Relaxed structures: Cd2Be2S3Se

A uniaxial stress strained Cd2Be2S3Se along [1-100]. Positive strain is tensile. Indices refer to the conventional cell of the ordered crystal (R3m). The atoms and the rest of the lattice relaxed, so that the only stress is the imposed one.

Cd2Be2S3Se (R3m), relaxed in SOGGA11 (VASP):
{"group": "R3m", "cell": {"a": 3.831, "c": 39.373}, "sites": [["Be", "3a", 0, 0, 0.4958], ["Be", "3a", 0, 0, 0.7552], ["Cd", "3a", 0, 0, 0.0089], ["Cd", "3a", 0, 0, 0.2457], ["S", "3a", 0, 0, 0.0738], ["S", "3a", 0, 0, 0.3106], ["S", "3a", 0, 0, 0.5485], ["Se", "3a", 0, 0, 0.8116]]}

Cd2Be2S3Se (R3m), relaxed in r2SCAN+rVV10 (our DFT code):
{"group": "R3m", "cell": {"a": 3.799, "c": 38.63}, "sites": [["Be", "3a", 0, 0, 0.4969], ["Be", "3a", 0, 0, 0.7546], ["Cd", "3a", 0, 0, 0.0074], ["Cd", "3a", 0, 0, 0.2465], ["S", "3a", 0, 0, 0.0721], ["S", "3a", 0, 0, 0.3106], ["S", "3a", 0, 0, 0.5502], ["Se", "3a", 0, 0, 0.8117]]}

Cd2Be2S3Se (R3m), -0.5% uniaxial strain along [1-100], relaxed in r2SCAN (our DFT code):
{"group": "Cm", "cell": {"a": 6.582, "b": 3.827, "c": 13.101, "beta": 99.76}, "sites": [["Be", "2a", 0.0028, 0.5, 0.509], ["Be", "2a", 0.2447, 0, 0.736], ["Cd", "2a", 0.2543, 0.5, 0.2608], ["Cd", "2a", 0.4935, 0.5, 0.9781], ["S", "2a", 0.1893, 0.5, 0.0682], ["S", "2a", 0.428, 0.5, 0.7837], ["S", "2a", 0.4495, 0, 0.3492], ["Se", "2a", 0.1879, 0, 0.5649]]}

Cd2Be2S3Se (R3m), -0.5% uniaxial strain along [1-100], relaxed in PBEsol (our DFT code):
{"group": "Cm", "cell": {"a": 6.53, "b": 3.797, "c": 12.987, "beta": 99.77}, "sites": [["Be", "2a", 0.0031, 0.5, 0.5095], ["Be", "2a", 0.2453, 0, 0.7371], ["Cd", "2a", 0.2542, 0.5, 0.2604], ["Cd", "2a", 0.4933, 0.5, 0.9779], ["S", "2a", 0.1891, 0.5, 0.068], ["S", "2a", 0.4277, 0.5, 0.7834], ["S", "2a", 0.4494, 0, 0.3489], ["Se", "2a", 0.1879, 0, 0.5647]]}

Cd2Be2S3Se (R3m), -0.5% uniaxial strain along [1-100], relaxed in SOGGA11 (VASP):
{"group": "Cm", "cell": {"a": 6.598, "b": 3.839, "c": 13.324, "beta": 99.63}, "sites": [["Be", "2a", 0.0042, 0.5, 0.5127], ["Be", "2a", 0.2441, 0, 0.7345], ["Cd", "2a", 0.2552, 0.5, 0.2626], ["Cd", "2a", 0.4919, 0.5, 0.9729], ["S", "2a", 0.1894, 0.5, 0.0683], ["S", "2a", 0.4257, 0.5, 0.7787], ["S", "2a", 0.4515, 0, 0.3548], ["Se", "2a", 0.1881, 0, 0.5655]]}

Cd2Be2S3Se (R3m), -0.5% uniaxial strain along [1-100], relaxed in r2SCAN+rVV10 (our DFT code):
{"group": "Cm", "cell": {"a": 6.548, "b": 3.807, "c": 13.076, "beta": 99.74}, "sites": [["Be", "2a", 0.0029, 0.5, 0.5093], ["Be", "2a", 0.2449, 0, 0.7362], ["Cd", "2a", 0.2541, 0.5, 0.2603], ["Cd", "2a", 0.4934, 0.5, 0.9776], ["S", "2a", 0.1894, 0.5, 0.0684], ["S", "2a", 0.4279, 0.5, 0.7837], ["S", "2a", 0.4495, 0, 0.3494], ["Se", "2a", 0.188, 0, 0.565]]}

Cd2Be2S3Se (R3m), -1% uniaxial strain along [1-100], relaxed in r2SCAN (our DFT code):
{"group": "Cm", "cell": {"a": 6.549, "b": 3.835, "c": 13.114, "beta": 99.83}, "sites": [["Be", "2a", 0.0025, 0.5, 0.5091], ["Be", "2a", 0.2441, 0, 0.736], ["Cd", "2a", 0.2549, 0.5, 0.2606], ["Cd", "2a", 0.4943, 0.5, 0.978], ["S", "2a", 0.1893, 0.5, 0.0683], ["S", "2a", 0.428, 0.5, 0.7837], ["S", "2a", 0.4492, 0, 0.3493], ["Se", "2a", 0.1876, 0, 0.5649]]}

Cd2Be2S3Se (R3m), -1% uniaxial strain along [1-100], relaxed in PBEsol (our DFT code):
{"group": "Cm", "cell": {"a": 6.497, "b": 3.804, "c": 13.001, "beta": 99.85}, "sites": [["Be", "2a", 0.003, 0.5, 0.5095], ["Be", "2a", 0.2449, 0, 0.7371], ["Cd", "2a", 0.2548, 0.5, 0.2603], ["Cd", "2a", 0.494, 0.5, 0.9777], ["S", "2a", 0.189, 0.5, 0.068], ["S", "2a", 0.4277, 0.5, 0.7834], ["S", "2a", 0.4491, 0, 0.349], ["Se", "2a", 0.1876, 0, 0.5648]]}

Cd2Be2S3Se (R3m), -1% uniaxial strain along [1-100], relaxed in SOGGA11 (VASP):
{"group": "Cm", "cell": {"a": 6.565, "b": 3.844, "c": 13.339, "beta": 99.69}, "sites": [["Be", "2a", 0.0043, 0.5, 0.5127], ["Be", "2a", 0.2436, 0, 0.7345], ["Cd", "2a", 0.2559, 0.5, 0.2624], ["Cd", "2a", 0.4923, 0.5, 0.9727], ["S", "2a", 0.1892, 0.5, 0.0684], ["S", "2a", 0.4254, 0.5, 0.7787], ["S", "2a", 0.4515, 0, 0.355], ["Se", "2a", 0.1879, 0, 0.5656]]}

Cd2Be2S3Se (R3m), -1% uniaxial strain along [1-100], relaxed in r2SCAN+rVV10 (our DFT code):
{"group": "Cm", "cell": {"a": 6.515, "b": 3.815, "c": 13.09, "beta": 99.81}, "sites": [["Be", "2a", 0.2557, 0.5, 0.2638], ["Be", "2a", 0.4973, 0, 0.4907], ["Cd", "2a", 0.006, 0, 0.0225], ["Cd", "2a", 0.2451, 0, 0.7398], ["S", "2a", 0.0506, 0.5, 0.6504], ["S", "2a", 0.0722, 0, 0.2163], ["S", "2a", 0.3108, 0, 0.9315], ["Se", "2a", 0.3124, 0.5, 0.4349]]}

Cd2Be2S3Se (R3m), -1.5% uniaxial strain along [1-100], relaxed in r2SCAN (our DFT code):
{"group": "Cm", "cell": {"a": 6.516, "b": 3.843, "c": 13.128, "beta": 99.91}, "sites": [["Be", "2a", 0.0023, 0.5, 0.5091], ["Be", "2a", 0.2436, 0, 0.7359], ["Cd", "2a", 0.2556, 0.5, 0.2605], ["Cd", "2a", 0.4951, 0.5, 0.9778], ["S", "2a", 0.1892, 0.5, 0.0684], ["S", "2a", 0.428, 0.5, 0.7838], ["S", "2a", 0.4489, 0, 0.3495], ["Se", "2a", 0.1872, 0, 0.565]]}

Cd2Be2S3Se (R3m), -1.5% uniaxial strain along [1-100], relaxed in PBEsol (our DFT code):
{"group": "Cm", "cell": {"a": 6.464, "b": 3.812, "c": 13.015, "beta": 99.94}, "sites": [["Be", "2a", 0.0029, 0.5, 0.5095], ["Be", "2a", 0.2446, 0, 0.737], ["Cd", "2a", 0.2554, 0.5, 0.2602], ["Cd", "2a", 0.4947, 0.5, 0.9775], ["S", "2a", 0.1888, 0.5, 0.0681], ["S", "2a", 0.4276, 0.5, 0.7835], ["S", "2a", 0.4488, 0, 0.3492], ["Se", "2a", 0.1872, 0, 0.5649]]}

Cd2Be2S3Se (R3m), -1.5% uniaxial strain along [1-100], relaxed in SOGGA11 (VASP):
{"group": "Cm", "cell": {"a": 6.531, "b": 3.848, "c": 13.348, "beta": 99.75}, "sites": [["Be", "2a", 0.0042, 0.5, 0.5128], ["Be", "2a", 0.2432, 0, 0.7347], ["Cd", "2a", 0.2565, 0.5, 0.2622], ["Cd", "2a", 0.4931, 0.5, 0.9723], ["S", "2a", 0.1892, 0.5, 0.0684], ["S", "2a", 0.425, 0.5, 0.7787], ["S", "2a", 0.4513, 0, 0.3551], ["Se", "2a", 0.1875, 0, 0.5658]]}

Cd2Be2S3Se (R3m), -1.5% uniaxial strain along [1-100], relaxed in r2SCAN+rVV10 (our DFT code):
{"group": "Cm", "cell": {"a": 6.482, "b": 3.823, "c": 13.104, "beta": 99.9}, "sites": [["Be", "2a", 0.0026, 0.5, 0.5093], ["Be", "2a", 0.2439, 0, 0.7361], ["Cd", "2a", 0.2555, 0.5, 0.2601], ["Cd", "2a", 0.4948, 0.5, 0.9773], ["S", "2a", 0.1891, 0.5, 0.0686], ["S", "2a", 0.4278, 0.5, 0.7837], ["S", "2a", 0.4491, 0, 0.3498], ["Se", "2a", 0.1873, 0, 0.5652]]}

Cd2Be2S3Se (R3m), -1.5% uniaxial strain along [1-100], other dimensions held, relaxed in r2SCAN (our DFT code):
{"group": "Cm", "cell": {"a": 6.516, "b": 3.819, "c": 13.082, "beta": 99.56}, "sites": [["Be", "2a", 0.2568, 0.5, 0.264], ["Be", "2a", 0.4968, 0, 0.4907], ["Cd", "2a", 0.0068, 0, 0.0225], ["Cd", "2a", 0.2425, 0, 0.7396], ["S", "2a", 0.0491, 0.5, 0.6503], ["S", "2a", 0.0733, 0, 0.2164], ["S", "2a", 0.3125, 0, 0.9316], ["Se", "2a", 0.3123, 0.5, 0.4349]]}

Cd2Be2S3Se (R3m), -1.5% uniaxial strain along [1-100], other dimensions held, relaxed in PBEsol (our DFT code):
{"group": "Cm", "cell": {"a": 6.464, "b": 3.789, "c": 12.967, "beta": 99.57}, "sites": [["Be", "2a", 0.256, 0.5, 0.2629], ["Be", "2a", 0.4964, 0, 0.4902], ["Cd", "2a", 0.0069, 0, 0.0228], ["Cd", "2a", 0.2428, 0, 0.7399], ["S", "2a", 0.0493, 0.5, 0.6506], ["S", "2a", 0.0737, 0, 0.2168], ["S", "2a", 0.3126, 0, 0.9318], ["Se", "2a", 0.3123, 0.5, 0.435]]}

Cd2Be2S3Se (R3m), -1.5% uniaxial strain along [1-100], other dimensions held, relaxed in SOGGA11 (VASP):
{"group": "Cm", "cell": {"a": 6.532, "b": 3.828, "c": 13.305, "beta": 99.42}, "sites": [["Be", "2a", 0.2572, 0.5, 0.2652], ["Be", "2a", 0.495, 0, 0.4871], ["Cd", "2a", 0.0081, 0, 0.0279], ["Cd", "2a", 0.2424, 0, 0.7381], ["S", "2a", 0.0474, 0.5, 0.6448], ["S", "2a", 0.076, 0, 0.2214], ["S", "2a", 0.3121, 0, 0.9315], ["Se", "2a", 0.3119, 0.5, 0.4341]]}

Cd2Be2S3Se (R3m), -1.5% uniaxial strain along [1-100], other dimensions held, relaxed in r2SCAN+rVV10 (our DFT code):
{"group": "Cm", "cell": {"a": 6.482, "b": 3.799, "c": 13.057, "beta": 99.53}, "sites": [["Be", "2a", 0.2566, 0.5, 0.2638], ["Be", "2a", 0.4965, 0, 0.4905], ["Cd", "2a", 0.0075, 0, 0.0231], ["Cd", "2a", 0.2421, 0, 0.74], ["S", "2a", 0.0485, 0.5, 0.65], ["S", "2a", 0.0736, 0, 0.2165], ["S", "2a", 0.313, 0, 0.9314], ["Se", "2a", 0.3121, 0.5, 0.4347]]}
